Relaxed structures: Y2BiTe

In Y2BiTe, one Te atom in 7 was replaced by S, Se or I. All runs used one cell of 28 atoms, in which the atoms and the lattice relaxed.

Y2BiTe (R-3m), relaxed in r2SCAN+rVV10:
{"group": "R-3m", "cell": {"a": 4.401, "c": 21.51}, "sites": [["Bi", "3a", 0, 0, 0], ["Te", "3b", 0, 0, 0.5], ["Y", "6c", 0, 0, 0.251]]}

Y2BiTe (R-3m), relaxed in HSE06:
{"group": "R-3m", "cell": {"a": 4.404, "c": 21.514}, "sites": [["Bi", "3a", 0, 0, 0], ["Te", "3b", 0, 0, 0.5], ["Y", "6c", 0, 0, 0.251]]}

S substituting for Te in Y2BiTe (R-3m), 1 in 7, relaxed in r2SCAN:
{"group": "R-3", "cell": {"a": 11.632, "c": 21.408}, "sites": [["Bi", "3a", 0, 0, 0], ["Bi", "18f", 0.04, 0.2395, 0.669], ["S", "3b", 0, 0, 0.5], ["Te", "18f", 0.0498, 0.2377, 0.1669], ["Y", "6c", 0, 0, 0.2546], ["Y", "18f", 0.0398, 0.2127, 0.4228], ["Y", "18f", 0.0483, 0.2411, 0.9184]]}

S substituting for Te in Y2BiTe (R-3m), 1 in 7, relaxed in PBEsol:
{"group": "R-3", "cell": {"a": 11.472, "c": 21.12}, "sites": [["Bi", "3a", 0, 0, 0], ["Bi", "18f", 0.0387, 0.2397, 0.669], ["S", "3b", 0, 0, 0.5], ["Te", "18f", 0.0506, 0.2379, 0.1673], ["Y", "6c", 0, 0, 0.2538], ["Y", "18f", 0.0386, 0.2123, 0.4235], ["Y", "18f", 0.0494, 0.241, 0.9173]]}

S substituting for Te in Y2BiTe (R-3m), 1 in 7, relaxed in r2SCAN+rVV10:
{"group": "R-3", "cell": {"a": 11.582, "c": 21.296}, "sites": [["Bi", "3b", 0, 0, 0.5], ["Bi", "18f", 0.0399, 0.8004, 0.169], ["S", "3a", 0, 0, 0], ["Te", "18f", 0.05, 0.8121, 0.667], ["Y", "6c", 0, 0, 0.2458], ["Y", "18f", 0.0397, 0.8263, 0.9226], ["Y", "18f", 0.0485, 0.8076, 0.4181]]}

S substituting for Te in Y2BiTe (R-3m), 1 in 7, relaxed in HSE06:
{"group": "R-3", "cell": {"a": 11.596, "c": 21.31}, "sites": [["Bi", "3b", 0, 0, 0.5], ["Bi", "18f", 0.0392, 0.7997, 0.1692], ["S", "3a", 0, 0, 0], ["Te", "18f", 0.0497, 0.8127, 0.6669], ["Y", "6c", 0, 0, 0.245], ["Y", "18f", 0.0391, 0.8283, 0.9237], ["Y", "18f", 0.0484, 0.8066, 0.4184]]}

Se substituting for Te in Y2BiTe (R-3m), 1 in 7, relaxed in r2SCAN:
{"group": "R-3", "cell": {"a": 11.649, "c": 21.492}, "sites": [["Bi", "3a", 0, 0, 0], ["Bi", "18f", 0.0435, 0.2392, 0.6681], ["Se", "3b", 0, 0, 0.5], ["Te", "18f", 0.0493, 0.2387, 0.1669], ["Y", "6c", 0, 0, 0.2525], ["Y", "18f", 0.0432, 0.225, 0.4187], ["Y", "18f", 0.0481, 0.2392, 0.9178]]}

Se substituting for Te in Y2BiTe (R-3m), 1 in 7, relaxed in PBEsol:
{"group": "R-3", "cell": {"a": 11.493, "c": 21.193}, "sites": [["Bi", "3a", 0, 0, 0], ["Bi", "18f", 0.0427, 0.2395, 0.6683], ["Se", "3b", 0, 0, 0.5], ["Te", "18f", 0.0497, 0.2386, 0.1671], ["Y", "6c", 0, 0, 0.2518], ["Y", "18f", 0.0422, 0.2236, 0.4199], ["Y", "18f", 0.0485, 0.2392, 0.9168]]}

Se substituting for Te in Y2BiTe (R-3m), 1 in 7, relaxed in r2SCAN+rVV10:
{"group": "R-3", "cell": {"a": 11.6, "c": 21.381}, "sites": [["Bi", "3a", 0, 0, 0], ["Bi", "18f", 0.0434, 0.2392, 0.6682], ["Se", "3b", 0, 0, 0.5], ["Te", "18f", 0.0494, 0.2387, 0.1669], ["Y", "6c", 0, 0, 0.2523], ["Y", "18f", 0.043, 0.225, 0.4188], ["Y", "18f", 0.0481, 0.2392, 0.9176]]}

Se substituting for Te in Y2BiTe (R-3m), 1 in 7, relaxed in HSE06:
{"group": "R-3", "cell": {"a": 11.612, "c": 21.381}, "sites": [["Bi", "3a", 0, 0, 0], ["Bi", "18f", 0.0432, 0.2393, 0.6683], ["Se", "3b", 0, 0, 0.5], ["Te", "18f", 0.0494, 0.2385, 0.1669], ["Y", "6c", 0, 0, 0.2526], ["Y", "18f", 0.0429, 0.2242, 0.419], ["Y", "18f", 0.048, 0.2394, 0.9177]]}

I substituting for Te in Y2BiTe (R-3m), 1 in 7, relaxed in r2SCAN:
{"group": "R-3", "cell": {"a": 11.733, "c": 21.602}, "sites": [["Bi", "3b", 0, 0, 0.5], ["Bi", "18f", 0.0515, 0.8169, 0.1635], ["I", "3a", 0, 0, 0], ["Te", "18f", 0.0469, 0.8081, 0.6662], ["Y", "6c", 0, 0, 0.2509], ["Y", "18f", 0.0482, 0.8102, 0.418], ["Y", "18f", 0.0525, 0.7979, 0.9125]]}

I substituting for Te in Y2BiTe (R-3m), 1 in 7, relaxed in PBEsol:
{"group": "R-3", "cell": {"a": 11.573, "c": 21.274}, "sites": [["Bi", "3a", 0, 0, 0], ["Bi", "18f", 0.0512, 0.2346, 0.664], ["I", "3b", 0, 0, 0.5], ["Te", "18f", 0.0465, 0.2383, 0.1661], ["Y", "6c", 0, 0, 0.2479], ["Y", "18f", 0.0477, 0.238, 0.9169], ["Y", "18f", 0.0525, 0.2531, 0.4142]]}

I substituting for Te in Y2BiTe (R-3m), 1 in 7, relaxed in r2SCAN+rVV10:
{"group": "R-3", "cell": {"a": 11.676, "c": 21.493}, "sites": [["Bi", "3b", 0, 0, 0.5], ["Bi", "18f", 0.0512, 0.8165, 0.1637], ["I", "3a", 0, 0, 0], ["Te", "18f", 0.0469, 0.8082, 0.6662], ["Y", "6c", 0, 0, 0.2511], ["Y", "18f", 0.0481, 0.8101, 0.4178], ["Y", "18f", 0.0523, 0.7987, 0.913]]}

I substituting for Te in Y2BiTe (R-3m), 1 in 7, relaxed in HSE06:
{"group": "R-3", "cell": {"a": 11.691, "c": 21.497}, "sites": [["Bi", "3a", 0, 0, 0], ["Bi", "18f", 0.0517, 0.2342, 0.6633], ["I", "3b", 0, 0, 0.5], ["Te", "18f", 0.0467, 0.2389, 0.1662], ["Y", "6c", 0, 0, 0.2483], ["Y", "18f", 0.0483, 0.2379, 0.9178], ["Y", "18f", 0.0529, 0.2554, 0.4127]]}
